Relaxed structures: Si5C

In Si5C, one Si atom in 30 (site 3 of 10) was replaced by Al or Sb. All runs used one cell of 36 atoms, in which the atoms and the lattice relaxed.

Si5C (Cm), relaxed in N12 (VASP):
{"group": "Cm", "cell": {"a": 11.582, "b": 3.517, "c": 10.078, "beta": 114.41}, "sites": [["C", "2a", 0.0002, 0, 0.2306], ["C", "2a", 0.1731, 0.5, 0.1048], ["Si", "2a", 0.008, 0, 0.7739], ["Si", "2a", 0.0231, 0.5, 0.1432], ["Si", "2a", 0.1413, 0, 0.414], ["Si", "2a", 0.1576, 0.5, 0.5627], ["Si", "2a", 0.17, 0, 0.0058], ["Si", "2a", 0.3203, 0.5, 0.7901], ["Si", "2a", 0.3336, 0, 0.3993], ["Si", "2a", 0.3352, 0, 0.9364], ["Si", "2a", 0.3434, 0.5, 0.2607], ["Si", "2a", 0.4942, 0, 0.6283]]}

Al substituting for Si (site 3 of 10) in Si5C (Cm), 1 in 30, relaxed in r2SCAN (VASP):
36
Lattice="5.9285 -5.2986 0.0028 5.9285 5.2986 0.0028 -4.3076 0 9.375" pbc="T T T"
Si 7.915 -1.795 0.022
Si 1.986 0.029 0.02
Si 7.924 1.766 0.033
C 7.447 -3.532 0.912
C 1.626 -1.742 0.983
C 7.555 -0.024 0.985
Si 5.565 -3.532 1.313
Si 5.625 0.026 1.339
Si 5.625 3.507 1.339
C 4.934 -1.748 2.184
C 5.069 1.766 2.165
C 4.934 5.28 2.184
Al 3.007 1.766 2.342
Si 2.951 -1.734 2.451
Si 8.879 -0.032 2.454
Si 2.248 -3.532 3.771
Si 8.107 -1.774 3.811
Si 2.179 0.007 3.809
Si 5.799 -1.756 3.9
Si -0.129 -0.01 3.898
Si 5.862 1.766 3.893
Si 5.36 -3.532 5.3
Si 5.353 0.012 5.302
Si 5.353 3.52 5.302
Si 3.167 -3.532 5.898
Si 3.153 0.006 5.894
Si 3.153 3.526 5.894
Si 2.672 -1.758 7.248
Si -3.256 -0.008 7.245
Si 2.663 1.766 7.263
Si 0.398 -1.757 7.416
Si 6.326 -0.009 7.419
Si 0.401 1.766 7.406
Si -0.057 0.013 8.794
Si 5.846 1.766 8.775
Si -0.057 3.519 8.794

Al substituting for Si (site 3 of 10) in Si5C (Cm), 1 in 30, relaxed in PBEsol (VASP):
36
Lattice="5.912 -5.265 0.0068 5.912 5.265 0.0068 -4.2893 0 9.3845" pbc="T T T"
Si 1.977 0.028 0.049
Si 7.889 -1.783 0.056
Si 7.896 1.755 0.077
C 7.421 -3.51 0.926
C 1.627 -1.727 0.997
C 7.539 -0.028 1.004
Si 5.545 -3.51 1.32
Si 5.618 0.02 1.344
Si 5.618 3.49 1.344
C 4.923 -1.735 2.167
C 5.071 1.755 2.151
C 4.923 5.245 2.167
Al 3.023 1.755 2.319
Si 2.958 -1.713 2.448
Si 8.87 -0.042 2.455
Si 2.255 -3.51 3.777
Si 2.175 0.023 3.819
Si 2.175 3.487 3.819
Si 5.779 -1.745 3.882
Si -0.133 -0.01 3.876
Si 5.852 1.755 3.879
Si 5.343 -3.51 5.296
Si 5.34 0.013 5.3
Si 5.34 3.497 5.3
Si 3.152 -3.51 5.916
Si 3.141 0.011 5.91
Si 3.141 3.499 5.91
Si 2.672 -1.743 7.287
Si -3.24 -0.012 7.28
Si 2.666 1.755 7.311
Si 0.39 -1.742 7.414
Si 6.302 -0.013 7.421
Si 0.397 1.755 7.4
Si -0.054 0.017 8.813
Si 5.828 1.755 8.794
Si -0.054 3.493 8.813

Al substituting for Si (site 3 of 10) in Si5C (Cm), 1 in 30, relaxed in N12 (VASP):
36
Lattice="5.8479 -5.1895 0.0091 5.8479 5.1895 0.0091 -4.2391 0 9.2343" pbc="T T T"
Si 1.956 0.027 0.048
Si 7.804 -1.757 0.057
Si 7.808 1.73 0.076
C 7.31 -3.46 0.889
C 1.602 -1.701 0.976
C 7.45 -0.029 0.985
Si 5.466 -3.46 1.306
Si 5.553 0.02 1.334
Si 5.553 3.44 1.334
C 4.864 -1.709 2.143
C 5.026 1.73 2.129
C 4.864 5.169 2.143
Al 2.996 1.73 2.227
Si 2.919 -1.677 2.407
Si 8.767 -0.053 2.416
Si 2.235 -3.46 3.715
Si 5.724 -1.724 3.833
Si -0.124 -0.006 3.824
Si 2.152 0.044 3.75
Si 5.801 1.73 3.836
Si 2.152 3.416 3.75
Si 5.283 -3.46 5.228
Si 5.294 0.009 5.231
Si 5.294 3.451 5.231
Si 3.118 -3.46 5.822
Si 3.118 0.015 5.805
Si 3.118 3.445 5.805
Si 2.649 -1.712 7.164
Si -3.199 -0.018 7.155
Si 2.643 1.73 7.189
Si 0.399 -1.713 7.311
Si 6.247 -0.017 7.32
Si 0.407 1.73 7.288
Si -0.049 0.024 8.685
Si 5.76 1.73 8.658
Si -0.049 3.436 8.685

Sb substituting for Si (site 3 of 10) in Si5C (Cm), 1 in 30, relaxed in r2SCAN (VASP):
36
Lattice="5.9362 -5.4203 0.0346 5.9362 5.4203 0.0346 -4.2625 0 9.2879" pbc="T T T"
Si 7.92 1.807 0.06
C 7.435 -3.614 0.874
C 1.641 -1.784 0.946
C 7.577 -0.023 0.981
Si 5.546 -3.614 1.339
Si 5.658 -0.006 1.352
Si 5.658 3.62 1.352
C 4.96 -1.794 2.186
C 5.184 1.807 2.209
C 4.96 5.407 2.186
Si 2.973 -1.815 2.415
Si 8.91 0.008 2.45
Sb 2.962 1.807 2.533
Si 2.323 -3.614 3.705
Si 2.176 -0.187 3.829
Si 5.793 -1.8 3.914
Si 8.113 -1.62 3.864
Si -0.143 -0.007 3.879
Si 5.948 1.807 3.959
Si 5.417 -3.614 5.285
Si 5.399 0.004 5.293
Si 5.399 3.61 5.293
Si 3.207 -3.614 5.856
Si 3.195 0.002 5.899
Si 3.195 3.611 5.899
Si 2.708 -1.815 7.187
Si -3.228 0.008 7.153
Si 2.692 1.807 7.21
Si 0.429 -1.79 7.386
Si 6.365 -0.017 7.42
Si 0.427 1.807 7.376
Si -0.01 0.018 8.739
Si 5.896 1.807 8.731
Si -0.01 3.596 8.739
Si 3.654 -1.808 9.321
Si -2.282 0.001 9.287

Sb substituting for Si (site 3 of 10) in Si5C (Cm), 1 in 30, relaxed in PBEsol (VASP):
36
Lattice="5.9108 -5.4071 0.0383 5.9108 5.4071 0.0383 -4.2383 0 9.2803" pbc="T T T"
Si 1.966 0.005 0.031
Si 7.877 -1.808 0.069
Si 7.88 1.802 0.1
C 7.412 -3.605 0.899
C 1.636 -1.779 0.954
C 7.547 -0.024 0.993
Si 5.526 -3.605 1.343
Si 5.636 -0.006 1.358
Si 5.636 3.61 1.358
C 4.944 -1.788 2.158
C 5.162 1.802 2.191
C 4.944 5.393 2.158
Si 2.978 -1.809 2.396
Si 8.889 0.007 2.435
Sb 2.957 1.802 2.55
Si 2.331 -3.605 3.696
Si 2.167 -0.207 3.837
Si 5.759 -1.795 3.889
Si 8.078 -1.595 3.875
Si -0.152 -0.007 3.851
Si 5.931 1.802 3.936
Si 5.4 -3.605 5.268
Si 5.38 0.005 5.276
Si 5.38 3.599 5.276
Si 3.191 -3.605 5.859
Si 3.18 0.005 5.911
Si 3.18 3.599 5.911
Si 2.707 -1.813 7.207
Si -3.204 0.011 7.168
Si 2.689 1.802 7.237
Si 0.421 -1.782 7.372
Si 6.332 -0.021 7.41
Si 0.416 1.802 7.363
Si -0.006 0.019 8.74
Si 5.874 1.802 8.729
Si -0.006 3.586 8.74

Sb substituting for Si (site 3 of 10) in Si5C (Cm), 1 in 30, relaxed in N12 (VASP):
36
Lattice="5.8461 -5.3259 0.0392 5.8461 5.3259 0.0392 -4.1897 0 9.1422" pbc="T T T"
Si 1.948 0.005 0.025
Si 7.794 -1.781 0.064
Si 7.795 1.775 0.098
C 7.317 -3.551 0.877
C 1.609 -1.752 0.933
C 7.455 -0.023 0.972
Si 5.456 -3.551 1.327
Si 5.568 -0.005 1.342
Si 5.568 3.555 1.342
C 4.887 -1.761 2.133
C 4.887 5.311 2.133
C 5.103 1.775 2.169
Si 2.941 -1.782 2.355
Si 8.787 0.007 2.394
Sb 2.919 1.775 2.501
Si 2.303 -3.551 3.642
Si 5.706 -1.768 3.84
Si 7.992 -1.572 3.818
Si 2.146 -0.203 3.779
Si -0.14 -0.008 3.8
Si 5.871 1.775 3.891
Si 5.343 -3.551 5.198
Si 5.326 0.003 5.21
Si 5.326 3.547 5.21
Si 3.162 -3.551 5.768
Si 3.151 0.005 5.818
Si 3.151 3.546 5.818
Si 2.68 -1.785 7.096
Si -3.166 0.01 7.057
Si 2.664 1.775 7.125
Si 0.427 -1.755 7.269
Si 6.273 -0.021 7.308
Si 0.423 1.775 7.256
Si -0.004 0.021 8.613
Si 5.809 1.775 8.605
Si -0.004 3.53 8.613
